Hexagonal Ti2RuAgAl2 from first principles

Ti2RuAgAl2 was modelled from Ti2PtAgAl2 (P-6m2) by replacing Pt by Ru.

Method
Our DFT code relaxed the cell in PBEsol, with our DFT code's soft PAW datasets, plane waves to 420 eV, Gaussian smearing of 0.1 eV. A copy was also relaxed with the machine-learned potential PET-OMAD-S.

Computing times, on virtual CPUs of a shared AMD EPYC server
Method | k-points | One run
PBEsol (our DFT code) | 10×10×7 | 24 s on 1 CPU
r2SCAN (our DFT code) | 10×10×7 | 46 s on 1 CPU
SCAN+rVV10 (VASP) | 10×10×7 | not given
HSE06 (our DFT code) | 8×8×6 | 56 s on 4 CPUs
PET-OMAD-S | n/a | under 1 s on 1 CPU
One run is the wall time to compute the 6-atom cell from scratch, at fixed geometry with those k-points, plus any analysis of its bands, orbitals and charges, which differs between methods.

The plasma energy is the unscreened one, from the bands' slopes on the Fermi surface, which was sampled on a fine grid of its own, and not on the k-mesh. It is not the plasmon's energy, which is shifted by transitions between bands. Among metals that have been measured, Drude fits to optical data mostly come within 10% of such values for simple and noble metals. They are up to about 40% lower for transition metals and their compounds, and lower still for strongly correlated ones. The mean over directions is a root mean square. The product ρλ of resistivity and mean free path follows from the Fermi surface alone, which was sampled on a fine grid of its own, and not on the k-mesh. It assumes one mean free path λ for all electrons, and gives neither ρ nor λ by itself. The smaller it is, the less resistivity a thin film's or wire's surfaces add. As a guide to real films it is rough: among metals that have been measured, fits to resistivity against thickness match it for some, and are larger for most, at times tenfold. The mean over directions is a harmonic one, and can be far from the value in any one direction: here the values in the basal plane and along c differ by a factor of up to 1.5.

Structure
The crystal is hexagonal (P-6m2). Its primitive cell in extended XYZ format, in Å:
6
Lattice="4.435 0 0 -2.2175 3.8408 0 0 0 5.3434" pbc="T T T"
Al 0 2.561 2.672
Al 2.218 1.28 0
Ti 0 0 1.216
Ti 0 0 4.128
Ag 2.218 1.28 2.672
Ru 0 2.561 0

Properties
Property | Method and value
Formation energy (eV/atom) | PBEsol gives −0.383, PET-OMAD-S gives −0.351
Volume per atom (Å³) | PBEsol gives 15.17, PET-OMAD-S gives 15.22
Drude plasma energy (mean over directions), in eV | PBEsol gives 3.66
Resistivity times mean free path, ρλ (mean over directions), in 10⁻¹⁶ Ω m² | PBEsol gives 13.9

It has no band gap in PBEsol, and the states at the Fermi level are mainly Ti d. It has none in HSE06 either.

Stability
At 0 K, PBEsol finds an imaginary vibration in a supercell of 192 atoms, which may only come from too few k-points, though PBEsol in the program VASP finds no imaginary vibration at the zone centre.